Relaxed structures: C6Br4O6Ru2

Hydrostatic pressure was applied to C6Br4O6Ru2. The atoms and the lattice relaxed at each pressure.

C6Br4O6Ru2 (C2/m), relaxed in r2SCAN+D3(BJ):
{"group": "C2/m", "cell": {"a": 10.584, "b": 7.394, "c": 9.29, "beta": 107.21}, "sites": [["Br", "4g", 0, 0.2388, 0], ["Br", "4i", 0.1744, 0, 0.7712], ["C", "4i", 0.2419, 0, 0.2071], ["C", "8j", 0.0957, 0.1859, 0.3583], ["O", "4i", 0.1499, 0.5, 0.7887], ["O", "8j", 0.1115, 0.302, 0.4418], ["Ru", "4i", 0.0639, 0, 0.2141]]}

C6Br4O6Ru2 (C2/m), relaxed in HSE06+D3(BJ):
{"group": "C2/m", "cell": {"a": 10.596, "b": 7.383, "c": 9.356, "beta": 106.83}, "sites": [["Br", "4g", 0, 0.2372, 0], ["Br", "4i", 0.1735, 0, 0.7733], ["C", "4i", 0.2395, 0, 0.2012], ["C", "8j", 0.0942, 0.1856, 0.3537], ["O", "4i", 0.1535, 0.5, 0.7962], ["O", "8j", 0.1101, 0.2999, 0.4371], ["Ru", "4i", 0.062, 0, 0.2099]]}

C6Br4O6Ru2 (C2/m), at 0.5 GPa, relaxed in r2SCAN+D3(BJ):
{"group": "C2/m", "cell": {"a": 10.437, "b": 7.306, "c": 9.18, "beta": 107.26}, "sites": [["Br", "4g", 0, 0.2415, 0], ["Br", "4i", 0.1774, 0, 0.7708], ["C", "4i", 0.2451, 0, 0.2098], ["C", "8j", 0.0964, 0.1882, 0.3614], ["O", "4i", 0.1449, 0.5, 0.785], ["O", "8j", 0.1121, 0.3058, 0.4457], ["Ru", "4i", 0.0645, 0, 0.2157]]}

C6Br4O6Ru2 (C2/m), at 0.5 GPa, relaxed in rVV10:
{"group": "C2/m", "cell": {"a": 10.387, "b": 7.304, "c": 9.268, "beta": 107.22}, "sites": [["Br", "4g", 0, 0.2451, 0], ["Br", "4i", 0.1821, 0, 0.772], ["C", "4i", 0.2491, 0, 0.2105], ["C", "8j", 0.0967, 0.1906, 0.3627], ["O", "4i", 0.1394, 0.5, 0.7852], ["O", "8j", 0.1119, 0.3089, 0.4475], ["Ru", "4i", 0.0654, 0, 0.2168]]}

C6Br4O6Ru2 (C2/m), at 0.5 GPa, relaxed in r2SCAN+rVV10:
{"group": "C2/m", "cell": {"a": 10.381, "b": 7.278, "c": 9.12, "beta": 107.29}, "sites": [["Br", "4g", 0, 0.2425, 0], ["Br", "4i", 0.1785, 0, 0.7705], ["C", "4i", 0.2468, 0, 0.2111], ["C", "8j", 0.097, 0.1891, 0.3631], ["O", "4i", 0.1425, 0.5, 0.7832], ["O", "8j", 0.1126, 0.3076, 0.4478], ["Ru", "4i", 0.065, 0, 0.2167]]}

C6Br4O6Ru2 (C2/m), at 0.5 GPa, relaxed in HSE06+D3(BJ):
{"group": "C2/m", "cell": {"a": 10.439, "b": 7.293, "c": 9.235, "beta": 106.97}, "sites": [["Br", "4g", 0, 0.2402, 0], ["Br", "4i", 0.1766, 0, 0.7728], ["C", "4i", 0.2432, 0, 0.2045], ["C", "8j", 0.0951, 0.188, 0.3572], ["O", "4i", 0.148, 0.5, 0.7917], ["O", "8j", 0.1109, 0.304, 0.4414], ["Ru", "4i", 0.0628, 0, 0.2119]]}

C6Br4O6Ru2 (C2/m), at 1 GPa, relaxed in r2SCAN+D3(BJ):
{"group": "C2/m", "cell": {"a": 10.324, "b": 7.243, "c": 9.099, "beta": 107.23}, "sites": [["Br", "4g", 0, 0.2436, 0], ["Br", "4i", 0.1797, 0, 0.7706], ["C", "4i", 0.2476, 0, 0.2114], ["C", "8j", 0.097, 0.1897, 0.3635], ["O", "4i", 0.1411, 0.5, 0.7828], ["O", "8j", 0.1127, 0.3083, 0.4486], ["Ru", "4i", 0.0649, 0, 0.2168]]}

C6Br4O6Ru2 (C2/m), at 1 GPa, relaxed in rVV10:
{"group": "C2/m", "cell": {"a": 10.292, "b": 7.252, "c": 9.187, "beta": 107.19}, "sites": [["Br", "4g", 0, 0.2469, 0], ["Br", "4i", 0.184, 0, 0.7717], ["C", "4i", 0.2488, 0.5, 0.7882], ["C", "8j", 0.0972, 0.1918, 0.3647], ["O", "4i", 0.1362, 0.5, 0.7834], ["O", "8j", 0.1125, 0.3109, 0.4503], ["Ru", "4i", 0.0658, 0, 0.2178]]}

C6Br4O6Ru2 (C2/m), at 1 GPa, relaxed in r2SCAN+rVV10:
{"group": "C2/m", "cell": {"a": 10.278, "b": 7.222, "c": 9.047, "beta": 107.24}, "sites": [["Br", "4g", 0, 0.2444, 0], ["Br", "4i", 0.1806, 0, 0.7704], ["C", "4i", 0.2489, 0, 0.2124], ["C", "8j", 0.0974, 0.1905, 0.365], ["O", "4i", 0.1391, 0.5, 0.7815], ["O", "8j", 0.1131, 0.3098, 0.4503], ["Ru", "4i", 0.0653, 0, 0.2176]]}

C6Br4O6Ru2 (C2/m), at 1 GPa, relaxed in HSE06+D3(BJ):
{"group": "C2/m", "cell": {"a": 10.324, "b": 7.226, "c": 9.147, "beta": 107.04}, "sites": [["Br", "4g", 0, 0.2424, 0], ["Br", "4i", 0.1789, 0, 0.7727], ["C", "4i", 0.2457, 0, 0.2066], ["C", "8j", 0.0957, 0.1896, 0.3597], ["O", "4i", 0.1441, 0.5, 0.7889], ["O", "8j", 0.1116, 0.3067, 0.4447], ["Ru", "4i", 0.0633, 0, 0.2132]]}

C6Br4O6Ru2 (C2/m), at 2 GPa, relaxed in r2SCAN+D3(BJ):
{"group": "C2/m", "cell": {"a": 10.153, "b": 7.149, "c": 8.978, "beta": 107.12}, "sites": [["Br", "4g", 0, 0.2466, 0], ["Br", "4i", 0.1832, 0, 0.7706], ["C", "4i", 0.2488, 0.5, 0.7867], ["C", "8j", 0.0978, 0.1918, 0.3665], ["O", "4i", 0.1355, 0.5, 0.7801], ["O", "8j", 0.1137, 0.3116, 0.4529], ["Ru", "4i", 0.0655, 0, 0.2181]]}

C6Br4O6Ru2 (C2/m), at 2 GPa, relaxed in r2SCAN+rVV10:
{"group": "C2/m", "cell": {"a": 10.119, "b": 7.135, "c": 8.933, "beta": 107.11}, "sites": [["Br", "4g", 0, 0.2473, 0], ["Br", "4i", 0.1839, 0, 0.7704], ["C", "4i", 0.2478, 0.5, 0.7861], ["C", "8j", 0.0981, 0.1924, 0.3676], ["O", "4i", 0.1339, 0.5, 0.7792], ["O", "8j", 0.1141, 0.3128, 0.4543], ["Ru", "4i", 0.0658, 0, 0.2187]]}

C6Br4O6Ru2 (C2/m), at 2 GPa, relaxed in HSE06+D3(BJ):
{"group": "C2/m", "cell": {"a": 10.153, "b": 7.131, "c": 9.008, "beta": 107.06}, "sites": [["Br", "4g", 0, 0.2457, 0], ["Br", "4i", 0.1825, 0, 0.7725], ["C", "4i", 0.2495, 0, 0.2092], ["C", "8j", 0.0967, 0.1919, 0.3634], ["O", "4i", 0.1383, 0.5, 0.7854], ["O", "8j", 0.1127, 0.3104, 0.4496], ["Ru", "4i", 0.0639, 0, 0.2149]]}
